Relaxed structures: K2ClBr

Shear strain was applied to K2ClBr between [100] and [010]. The strain is the decrease of the right angle between them, in hundredths of a radian. Indices refer to the conventional cell of the ordered crystal (C2/m). On the cubic axes of the simpler crystal in which Cl and Br aren't told apart, [010] is of the type <110> and [100] is of the type <332>. Only the atoms relaxed in the strained cells.

K2ClBr (C2/m), relaxed in PBEsol (VASP):
{"group": "C2/m", "cell": {"a": 15.004, "b": 4.524, "c": 7.854, "beta": 100.09}, "sites": [["Br", "4i", 0.128, 0.5, 0.3743], ["Cl", "4i", 0.1228, 0, 0.8764], ["K", "2b", 0, 0.5, 0], ["K", "2c", 0, 0, 0.5], ["K", "4i", 0.2455, 0.5, 0.7637]]}

K2ClBr (C2/m), relaxed in r2SCAN (VASP):
{"group": "C2/m", "cell": {"a": 15.115, "b": 4.559, "c": 7.906, "beta": 100.05}, "sites": [["Br", "4i", 0.128, 0.5, 0.3741], ["Cl", "4i", 0.1227, 0, 0.8763], ["K", "2b", 0, 0.5, 0], ["K", "2c", 0, 0, 0.5], ["K", "4i", 0.2455, 0.5, 0.7637]]}

K2ClBr (C2/m), relaxed in optB88-vdW (SIESTA):
{"group": "C2/m", "cell": {"a": 15.033, "b": 4.536, "c": 7.868, "beta": 100.07}, "sites": [["Br", "4i", 0.1283, 0.5, 0.3742], ["Cl", "4i", 0.1224, 0, 0.8763], ["K", "2b", 0, 0.5, 0], ["K", "2c", 0, 0, 0.5], ["K", "4i", 0.2453, 0.5, 0.7643]]}

K2ClBr (C2/m), +2.25% shear strain between [100] and [010], relaxed in PBEsol (VASP):
{"group": "P-1", "cell": {"a": 4.525, "b": 7.787, "c": 7.854, "alpha": 99.65, "beta": 90.23, "gamma": 105.59}, "sites": [["Br", "2i", 0.373, 0.744, 0.6257], ["Cl", "2i", 0.1242, 0.2457, 0.8764], ["K", "1b", 0, 0, 0.5], ["K", "1d", 0.5, 0, 0], ["K", "2i", 0.2531, 0.509, 0.2363]]}

K2ClBr (C2/m), +2.25% shear strain between [100] and [010], relaxed in optB88-vdW (SIESTA):
{"group": "P-1", "cell": {"a": 4.536, "b": 7.803, "c": 7.869, "alpha": 99.63, "beta": 90.23, "gamma": 105.6}, "sites": [["Br", "2i", 0.3725, 0.7433, 0.6258], ["Cl", "2i", 0.1235, 0.2448, 0.8763], ["K", "1b", 0, 0, 0.5], ["K", "1d", 0.5, 0, 0], ["K", "2i", 0.2536, 0.5095, 0.2356]]}

K2ClBr (C2/m), +4.5% shear strain between [100] and [010], relaxed in PBEsol (VASP):
{"group": "P-1", "cell": {"a": 4.525, "b": 7.74, "c": 7.854, "alpha": 99.65, "beta": 90.45, "gamma": 104.4}, "sites": [["Br", "2i", 0.3743, 0.7441, 0.6257], ["Cl", "2i", 0.1257, 0.2458, 0.8764], ["K", "1b", 0, 0, 0.5], ["K", "1d", 0.5, 0, 0], ["K", "2i", 0.2517, 0.509, 0.2363]]}

K2ClBr (C2/m), +4.5% shear strain between [100] and [010], relaxed in optB88-vdW (SIESTA):
{"group": "P-1", "cell": {"a": 4.537, "b": 7.755, "c": 7.869, "alpha": 99.63, "beta": 90.45, "gamma": 104.41}, "sites": [["Br", "2i", 0.3734, 0.7434, 0.6258], ["Cl", "2i", 0.1246, 0.2448, 0.8762], ["K", "1b", 0, 0, 0.5], ["K", "1d", 0.5, 0, 0], ["K", "2i", 0.2525, 0.5094, 0.2356]]}

K2ClBr (C2/m), +6.75% shear strain between [100] and [010], relaxed in PBEsol (VASP):
{"group": "P-1", "cell": {"a": 4.527, "b": 7.693, "c": 7.854, "alpha": 99.65, "beta": 90.68, "gamma": 103.21}, "sites": [["Br", "2i", 0.3754, 0.7441, 0.6256], ["Cl", "2i", 0.1273, 0.2459, 0.8763], ["K", "1b", 0, 0, 0.5], ["K", "1d", 0.5, 0, 0], ["K", "2i", 0.2502, 0.5089, 0.2363]]}

K2ClBr (C2/m), +6.75% shear strain between [100] and [010], relaxed in r2SCAN (VASP):
{"group": "P-1", "cell": {"a": 4.561, "b": 7.75, "c": 7.907, "alpha": 99.59, "beta": 90.68, "gamma": 103.21}, "sites": [["Br", "2i", 0.3749, 0.7441, 0.6258], ["Cl", "2i", 0.1266, 0.2456, 0.8761], ["K", "1b", 0, 0, 0.5], ["K", "1d", 0.5, 0, 0], ["K", "2i", 0.2507, 0.5089, 0.2363]]}

K2ClBr (C2/m), +6.75% shear strain between [100] and [010], relaxed in optB88-vdW (SIESTA):
{"group": "P-1", "cell": {"a": 4.538, "b": 7.708, "c": 7.869, "alpha": 99.62, "beta": 90.68, "gamma": 103.22}, "sites": [["Br", "2i", 0.3743, 0.7434, 0.6257], ["Cl", "2i", 0.1258, 0.2449, 0.8761], ["K", "1b", 0, 0, 0.5], ["K", "1d", 0.5, 0, 0], ["K", "2i", 0.2513, 0.5092, 0.2356]]}
